Relaxed structures: Mg2La2Pd

Biaxial strain was applied to Mg2La2Pd in the (001) plane. Positive strain is tensile. Indices refer to the conventional cell of the ordered crystal (I4/mmm). The atoms and the rest of the lattice relaxed, so that the only stress is the imposed one.

Mg2La2Pd (I4/mmm), relaxed in r2SCAN (our DFT code):
{"group": "I4/mmm", "cell": {"a": 3.654, "c": 20.55}, "sites": [["La", "4e", 0, 0, 0.4137], ["Mg", "4e", 0, 0, 0.2086], ["Pd", "2a", 0, 0, 0]]}

Mg2La2Pd (I4/mmm), relaxed in PBEsol (our DFT code):
{"group": "I4/mmm", "cell": {"a": 3.59, "c": 20.402}, "sites": [["La", "4e", 0, 0, 0.414], ["Mg", "4e", 0, 0, 0.2073], ["Pd", "2a", 0, 0, 0]]}

Mg2La2Pd (I4/mmm), relaxed in LDA (VASP):
{"group": "I4/mmm", "cell": {"a": 3.546, "c": 20.209}, "sites": [["La", "4e", 0, 0, 0.4137], ["Mg", "4e", 0, 0, 0.2076], ["Pd", "2a", 0, 0, 0]]}

Mg2La2Pd (I4/mmm), relaxed in BEEF-vdW (VASP):
{"group": "I4/mmm", "cell": {"a": 3.671, "c": 20.582}, "sites": [["La", "4e", 0, 0, 0.4115], ["Mg", "4e", 0, 0, 0.2085], ["Pd", "2a", 0, 0, 0]]}

Mg2La2Pd (I4/mmm), relaxed in r2SCAN+SOC (our DFT code):
{"group": "I4/mmm", "cell": {"a": 3.654, "c": 20.546}, "sites": [["La", "4e", 0, 0, 0.4138], ["Mg", "4e", 0, 0, 0.2085], ["Pd", "2a", 0, 0, 0]]}

Mg2La2Pd (I4/mmm), relaxed in HSE06 (our DFT code):
{"group": "I4/mmm", "cell": {"a": 3.727, "c": 19.808}, "sites": [["La", "4e", 0, 0, 0.4122], ["Mg", "4e", 0, 0, 0.21], ["Pd", "2a", 0, 0, 0]]}

Mg2La2Pd (I4/mmm), relaxed in HSEsol (our DFT code):
{"group": "I4/mmm", "cell": {"a": 3.685, "c": 19.648}, "sites": [["La", "4e", 0, 0, 0.413], ["Mg", "4e", 0, 0, 0.2095], ["Pd", "2a", 0, 0, 0]]}

Mg2La2Pd (I4/mmm), relaxed in vdW-DF-C09 (SIESTA):
{"group": "I4/mmm", "cell": {"a": 3.577, "c": 20.522}, "sites": [["La", "4e", 0, 0, 0.413], ["Mg", "4e", 0, 0, 0.2072], ["Pd", "2a", 0, 0, 0]]}

Mg2La2Pd (I4/mmm), -1.5% biaxial strain in the (001) plane, relaxed in r2SCAN (our DFT code):
{"group": "I4/mmm", "cell": {"a": 3.599, "c": 20.857}, "sites": [["La", "4e", 0, 0, 0.4132], ["Mg", "4e", 0, 0, 0.2083], ["Pd", "2a", 0, 0, 0]]}

Mg2La2Pd (I4/mmm), -1.5% biaxial strain in the (001) plane, relaxed in PBEsol (our DFT code):
{"group": "I4/mmm", "cell": {"a": 3.536, "c": 20.742}, "sites": [["La", "4e", 0, 0, 0.4135], ["Mg", "4e", 0, 0, 0.2071], ["Pd", "2a", 0, 0, 0]]}

Mg2La2Pd (I4/mmm), -1.5% biaxial strain in the (001) plane, relaxed in r2SCAN+SOC (our DFT code):
{"group": "I4/mmm", "cell": {"a": 3.6, "c": 20.844}, "sites": [["La", "4e", 0, 0, 0.4133], ["Mg", "4e", 0, 0, 0.2083], ["Pd", "2a", 0, 0, 0]]}

Mg2La2Pd (I4/mmm), -1.5% biaxial strain in the (001) plane, relaxed in HSE06 (our DFT code):
{"group": "I4/mmm", "cell": {"a": 3.669, "c": 20.145}, "sites": [["La", "4e", 0, 0, 0.4121], ["Mg", "4e", 0, 0, 0.2095], ["Pd", "2a", 0, 0, 0]]}

Mg2La2Pd (I4/mmm), -1.5% biaxial strain in the (001) plane, relaxed in HSEsol (our DFT code):
{"group": "I4/mmm", "cell": {"a": 3.63, "c": 20.007}, "sites": [["La", "4e", 0, 0, 0.4129], ["Mg", "4e", 0, 0, 0.209], ["Pd", "2a", 0, 0, 0]]}

Mg2La2Pd (I4/mmm), +1.5% biaxial strain in the (001) plane, relaxed in r2SCAN (our DFT code):
{"group": "I4/mmm", "cell": {"a": 3.709, "c": 20.225}, "sites": [["La", "4e", 0, 0, 0.4143], ["Mg", "4e", 0, 0, 0.2087], ["Pd", "2a", 0, 0, 0]]}

Mg2La2Pd (I4/mmm), +1.5% biaxial strain in the (001) plane, relaxed in PBEsol (our DFT code):
{"group": "I4/mmm", "cell": {"a": 3.644, "c": 20.04}, "sites": [["La", "4e", 0, 0, 0.4145], ["Mg", "4e", 0, 0, 0.2075], ["Pd", "2a", 0, 0, 0]]}

Mg2La2Pd (I4/mmm), +1.5% biaxial strain in the (001) plane, relaxed in r2SCAN+SOC (our DFT code):
{"group": "I4/mmm", "cell": {"a": 3.709, "c": 20.233}, "sites": [["La", "4e", 0, 0, 0.4143], ["Mg", "4e", 0, 0, 0.2086], ["Pd", "2a", 0, 0, 0]]}

Mg2La2Pd (I4/mmm), +1.5% biaxial strain in the (001) plane, relaxed in HSE06 (our DFT code):
{"group": "I4/mmm", "cell": {"a": 3.781, "c": 19.456}, "sites": [["La", "4e", 0, 0, 0.4125], ["Mg", "4e", 0, 0, 0.2099], ["Pd", "2a", 0, 0, 0]]}

Mg2La2Pd (I4/mmm), +1.5% biaxial strain in the (001) plane, relaxed in HSEsol (our DFT code):
{"group": "I4/mmm", "cell": {"a": 3.741, "c": 19.235}, "sites": [["La", "4e", 0, 0, 0.4135], ["Mg", "4e", 0, 0, 0.2094], ["Pd", "2a", 0, 0, 0]]}

Mg2La2Pd (I4/mmm), +3% biaxial strain in the (001) plane, relaxed in r2SCAN (our DFT code):
{"group": "I4/mmm", "cell": {"a": 3.763, "c": 19.836}, "sites": [["La", "4e", 0, 0, 0.4147], ["Mg", "4e", 0, 0, 0.2089], ["Pd", "2a", 0, 0, 0]]}

Mg2La2Pd (I4/mmm), +3% biaxial strain in the (001) plane, relaxed in PBEsol (our DFT code):
{"group": "I4/mmm", "cell": {"a": 3.698, "c": 19.609}, "sites": [["La", "4e", 0, 0, 0.415], ["Mg", "4e", 0, 0, 0.2076], ["Pd", "2a", 0, 0, 0]]}

Mg2La2Pd (I4/mmm), +3% biaxial strain in the (001) plane, relaxed in LDA (VASP):
{"group": "I4/mmm", "cell": {"a": 3.652, "c": 19.413}, "sites": [["La", "4e", 0, 0, 0.415], ["Mg", "4e", 0, 0, 0.2078], ["Pd", "2a", 0, 0, 0]]}

Mg2La2Pd (I4/mmm), +3% biaxial strain in the (001) plane, relaxed in BEEF-vdW (VASP):
{"group": "I4/mmm", "cell": {"a": 3.781, "c": 19.853}, "sites": [["La", "4e", 0, 0, 0.4121], ["Mg", "4e", 0, 0, 0.2089], ["Pd", "2a", 0, 0, 0]]}

Mg2La2Pd (I4/mmm), +3% biaxial strain in the (001) plane, relaxed in r2SCAN+SOC (our DFT code):
{"group": "I4/mmm", "cell": {"a": 3.764, "c": 19.859}, "sites": [["La", "4e", 0, 0, 0.4148], ["Mg", "4e", 0, 0, 0.2088], ["Pd", "2a", 0, 0, 0]]}

Mg2La2Pd (I4/mmm), +3% biaxial strain in the (001) plane, relaxed in HSE06 (our DFT code):
{"group": "I4/mmm", "cell": {"a": 3.837, "c": 19.142}, "sites": [["La", "4e", 0, 0, 0.4127], ["Mg", "4e", 0, 0, 0.2099], ["Pd", "2a", 0, 0, 0]]}

Mg2La2Pd (I4/mmm), +3% biaxial strain in the (001) plane, relaxed in HSEsol (our DFT code):
{"group": "I4/mmm", "cell": {"a": 3.796, "c": 18.896}, "sites": [["La", "4e", 0, 0, 0.4139], ["Mg", "4e", 0, 0, 0.2094], ["Pd", "2a", 0, 0, 0]]}

Mg2La2Pd (I4/mmm), +3% biaxial strain in the (001) plane, relaxed in vdW-DF-C09 (SIESTA):
{"group": "I4/mmm", "cell": {"a": 3.683, "c": 19.752}, "sites": [["La", "4e", 0, 0, 0.4135], ["Mg", "4e", 0, 0, 0.2076], ["Pd", "2a", 0, 0, 0]]}

Mg2La2Pd (I4/mmm), +3% biaxial strain in the (001) plane, other dimensions held, relaxed in r2SCAN (our DFT code):
{"group": "I4/mmm", "cell": {"a": 3.763, "c": 20.547}, "sites": [["La", "4e", 0, 0, 0.4155], ["Mg", "4e", 0, 0, 0.2081], ["Pd", "2a", 0, 0, 0]]}

Mg2La2Pd (I4/mmm), +3% biaxial strain in the (001) plane, other dimensions held, relaxed in PBEsol (our DFT code):
{"group": "I4/mmm", "cell": {"a": 3.698, "c": 20.402}, "sites": [["La", "4e", 0, 0, 0.416], ["Mg", "4e", 0, 0, 0.2066], ["Pd", "2a", 0, 0, 0]]}

Mg2La2Pd (I4/mmm), +3% biaxial strain in the (001) plane, other dimensions held, relaxed in r2SCAN+SOC (our DFT code):
{"group": "I4/mmm", "cell": {"a": 3.764, "c": 20.543}, "sites": [["La", "4e", 0, 0, 0.4155], ["Mg", "4e", 0, 0, 0.208], ["Pd", "2a", 0, 0, 0]]}

Mg2La2Pd (I4/mmm), +3% biaxial strain in the (001) plane, other dimensions held, relaxed in HSE06 (our DFT code):
{"group": "I4/mmm", "cell": {"a": 3.837, "c": 19.821}, "sites": [["La", "4e", 0, 0, 0.4133], ["Mg", "4e", 0, 0, 0.2093], ["Pd", "2a", 0, 0, 0]]}

Mg2La2Pd (I4/mmm), +3% biaxial strain in the (001) plane, other dimensions held, relaxed in HSEsol (our DFT code):
{"group": "I4/mmm", "cell": {"a": 3.796, "c": 19.647}, "sites": [["La", "4e", 0, 0, 0.4144], ["Mg", "4e", 0, 0, 0.2087], ["Pd", "2a", 0, 0, 0]]}
